Computed properties of CoTeCl (C2/m)

CoTeCl was modelled from RhTeCl (C2/m) by replacing Rh by Co.

r2SCAN+rVV10: meta-GGA DFT (VASP), gave the structure
G0W0@HSE06: many-body GW (VASP), at the r2SCAN+rVV10 geometry
rev-vdW-DF2: plane-wave DFT (VASP), relaxed for itself
HSE06: hybrid DFT (VASP), at the r2SCAN+rVV10 geometry

Computing times, on virtual CPUs of a shared Intel Xeon server
Method | k-points | One run
r2SCAN+rVV10 (VASP) | 11×7×11 | 4.7 min on 12 CPUs
rev-vdW-DF2 (VASP) | 11×7×11 | 1.7 min on 4 CPUs
HSE06 (VASP) | 6×4×6 | 17 min on 16 CPUs
G0W0@HSE06 (VASP) | 4×3×4 | 81 min on 16 CPUs
One run is the wall time to compute the 6-atom cell from scratch, at fixed geometry with those k-points, plus any analysis of its bands, orbitals and charges, which differs between methods.

The G0W0@HSE06 k-mesh misses a band edge, which was reached by a step of 0.14 eV along the r2SCAN+rVV10 bands. The properties listed below are for a state with no moment on Co. Spin-orbit coupling is left out of the properties listed below, though the crystal holds Te.

Property | r2SCAN+rVV10 | G0W0@HSE06 | rev-vdW-DF2 | HSE06
Band gap (eV) | 0.93 | 1.99 | 0.45 | 1.60
Formation energy (eV/atom) | −0.516 | n/a | −0.473 | n/a
Volume per atom (Å³) | 21.42 | n/a | 21.06 | n/a

In r2SCAN+rVV10 the gap is indirect; the valence edge is mainly Co d; the conduction edge is mainly Co d. evGW0@PBEsol in the program VASP has no result, as its cycles of GW didn't settle.

The crystal is monoclinic, C2/m (No. 12), with a = 13.068 Å, b = 3.503 Å, c = 6.283 Å, β = 116.7°. Its sites are Cl 4i (0.1408, 0, 0.475); Co 4i (0.2496, 0, 0.261); Te 4i (0.3638, 0, 0.031). Co has 3 Cl at 2.35 to 2.40 and 3 Te at 2.49 to 2.50 Å.